Relaxed structures: LaY4

One point defect at a time was put into LaY4: La vacancy; La interstitial. The perfect cell has 35 atoms. Its lattice was held, and the atoms relaxed.

A neutral La vacancy in LaY4 (R-3m), 35-atom cell, relaxed in r2SCAN:
{"group": "R-3", "cell": {"a": 9.636, "c": 44.296}, "sites": [["La", "18f", 0.0448, 0.8109, 0.6667], ["Y", "6c", 0, 0, 0.1992], ["Y", "6c", 0, 0, 0.4008], ["Y", "18f", 0.0452, 0.8069, 0.4671], ["Y", "18f", 0.0479, 0.809, 0.0685], ["Y", "18f", 0.0486, 0.8102, 0.8672], ["Y", "18f", 0.0512, 0.8126, 0.2655]]}

A neutral La vacancy in LaY4 (R-3m), 35-atom cell, relaxed in PBEsol:
{"group": "R-3", "cell": {"a": 9.393, "c": 43.271}, "sites": [["La", "18f", 0.0483, 0.2387, 0.6668], ["Y", "6c", 0, 0, 0.1993], ["Y", "6c", 0, 0, 0.4007], ["Y", "18f", 0.0459, 0.2383, 0.4669], ["Y", "18f", 0.0477, 0.238, 0.8669], ["Y", "18f", 0.048, 0.2386, 0.0683], ["Y", "18f", 0.0511, 0.2386, 0.2656]]}

A neutral La interstitial in LaY4 (R-3m), 35-atom cell, relaxed in r2SCAN:
{"group": "R3", "cell": {"a": 9.636, "c": 44.296}, "sites": [["La", "3a", 0, 0, 0.428], ["La", "3a", 0, 0, 0.7368], ["La", "9b", 0.0319, 0.7929, 0.0922], ["La", "9b", 0.1001, 0.383, 0.4357], ["Y", "3a", 0, 0, 0.025], ["Y", "3a", 0, 0, 0.2294], ["Y", "3a", 0, 0, 0.6288], ["Y", "3a", 0, 0, 0.8269], ["Y", "9b", 0.0382, 0.8049, 0.4974], ["Y", "9b", 0.0436, 0.8087, 0.2936], ["Y", "9b", 0.0482, 0.8118, 0.8947], ["Y", "9b", 0.0495, 0.7889, 0.6885], ["Y", "9b", 0.1249, 0.4257, 0.0275], ["Y", "9b", 0.1407, 0.4302, 0.6264], ["Y", "9b", 0.1446, 0.4346, 0.8325], ["Y", "9b", 0.147, 0.4304, 0.2292]]}

A neutral La interstitial in LaY4 (R-3m), 35-atom cell, relaxed in PBEsol:
{"group": "R3", "cell": {"a": 9.393, "c": 43.271}, "sites": [["La", "3a", 0, 0, 0.1429], ["La", "3a", 0, 0, 0.8362], ["La", "9b", 0.0508, 0.4349, 0.4694], ["La", "9b", 0.1273, 0.6993, 0.1453], ["Y", "3a", 0, 0, 0.342], ["Y", "3a", 0, 0, 0.5457], ["Y", "3a", 0, 0, 0.7445], ["Y", "3a", 0, 0, 0.9429], ["Y", "9b", 0.0348, 0.2398, 0.2105], ["Y", "9b", 0.0432, 0.2353, 0.6115], ["Y", "9b", 0.0435, 0.2329, 0.4058], ["Y", "9b", 0.0487, 0.2369, 0.0089], ["Y", "9b", 0.1209, 0.7169, 0.5498], ["Y", "9b", 0.1389, 0.7053, 0.7407], ["Y", "9b", 0.1425, 0.7115, 0.9446], ["Y", "9b", 0.144, 0.7145, 0.3433]]}
